Li2AuCl3 (P-3m1)

Li2AuCl3 was built from Ag2AuCl3 (P-3m1; itself made from AgCl by substitution) by replacing Ag by Li.

Method
Structure relaxed by PBEsol in the program VASP. Also run on that structure: PBE (GPAW). Relaxed separately: the machine-learned potential SevenNet-l3i5.

Computing times, on virtual CPUs of a shared server
Method | k-points | One run
PBEsol (VASP) | 11×11×4 | not given
PBE (GPAW) | 11×11×4 | 78 s on 2 CPUs
SevenNet-l3i5 | n/a | under 1 s on 1 CPU
One run is the wall time to compute the 6-atom cell from scratch, at fixed geometry with those k-points, plus any analysis of its bands, orbitals and charges, which differs between methods.

A machine-learned potential finds that this structure, once disturbed, distorts and gains at least 176 meV per atom.

Structure
The crystal is trigonal (P-3m1). Its primitive cell in extended XYZ format, in Å:
6
Lattice="3.66 0 0 -1.83 3.1696 0 0 0 9.2188" pbc="T T T"
Cl 1.83 1.057 7.478
Cl 0 2.113 1.741
Cl 0 0 4.609
Li 0 2.113 6.051
Li 1.83 1.057 3.168
Au 0 0 0

Li has 6 Cl at 2.55 to 2.56 Å; Au has 6 Cl at 2.74 Å.

Stability
At 0 K, SevenNet-l3i5 finds it unstable, with imaginary vibration at the zone centre (down to 80i cm⁻¹).

Properties
Property | PBEsol | SevenNet-l3i5 | PBE
Band gap (eV) | 1.37 | n/a | 1.50
Formation energy (eV/atom) | −1.134 | −1.137 | n/a
Volume per atom (Å³) | 17.82 | 18.86 | n/a
Harmonic-mean electron mass (m_e) | 0.458 | n/a | 0.485
Harmonic-mean hole mass (m_e) | 1.17 | n/a | 1.22

In PBEsol the gap is indirect; the valence edge is mainly Au d and Cl p; the conduction edge is mainly Au s, Cl p and Cl s. Local-orbital PBE in the program SIESTA has no result, as it relaxes the parent to another structure.